Relaxed structures: LiInSe2

In LiInSe2, a fraction x of the In atoms was replaced by Sb. Every composition used one cell of 8 atoms with 2 of these sites, and the atoms and the lattice relaxed.

LiInSe2 (I41/amd), relaxed in PBEsol (our DFT code):
{"group": "I4_1/amd", "origin": 2, "cell": {"a": 5.571, "c": 11.064}, "sites": [["In", "4b", 0, 0.25, 0.375], ["Li", "4a", 0, 0.25, 0.875], ["Se", "8e", 0, 0.25, 0.1351]]}

LiInSe2 (I41/amd), relaxed in MS-B86bl (VASP):
{"group": "I4_1/amd", "origin": 2, "cell": {"a": 5.645, "c": 11.337}, "sites": [["In", "4b", 0, 0.25, 0.375], ["Li", "4a", 0, 0.25, 0.875], ["Se", "8e", 0, 0.25, 0.1396]]}

LiInSe2 (I41/amd), relaxed in HISS (our DFT code):
{"group": "I4_1/amd", "origin": 2, "cell": {"a": 5.585, "c": 11.141}, "sites": [["In", "4b", 0, 0.25, 0.375], ["Li", "4a", 0, 0.25, 0.875], ["Se", "8e", 0, 0.25, 0.1396]]}

Li2InSbSe4 (I-4m2), relaxed in MS-B86bl (VASP):
{"group": "I-4m2", "cell": {"a": 5.635, "c": 11.416}, "sites": [["In", "2d", 0, 0.5, 0.75], ["Li", "2a", 0, 0, 0], ["Li", "2c", 0, 0.5, 0.25], ["Sb", "2b", 0, 0, 0.5], ["Se", "4e", 0, 0, 0.252], ["Se", "4f", 0, 0.5, 0.5086]]}

Li2InSbSe4 (I-4m2), relaxed in HISS (our DFT code):
{"group": "I-4m2", "cell": {"a": 5.582, "c": 11.283}, "sites": [["In", "2d", 0, 0.5, 0.75], ["Li", "2a", 0, 0, 0], ["Li", "2c", 0, 0.5, 0.25], ["Sb", "2b", 0, 0, 0.5], ["Se", "4e", 0, 0, 0.2519], ["Se", "4f", 0, 0.5, 0.5108]]}

LiSbSe2 (I41/amd), unstable to distortion according to a learned potential, relaxed in PBEsol (our DFT code):
{"group": "I4_1/amd", "origin": 2, "cell": {"a": 5.61, "c": 11.381}, "sites": [["Li", "4a", 0, 0.25, 0.875], ["Sb", "4b", 0, 0.25, 0.375], ["Se", "8e", 0, 0.25, 0.1248]]}

LiSbSe2 (I41/amd), unstable to distortion according to a learned potential, relaxed in MS-B86bl (VASP):
{"group": "I4_1/amd", "origin": 2, "cell": {"a": 5.667, "c": 11.623}, "sites": [["Li", "4a", 0, 0.25, 0.875], ["Sb", "4b", 0, 0.25, 0.375], ["Se", "8e", 0, 0.25, 0.1278]]}
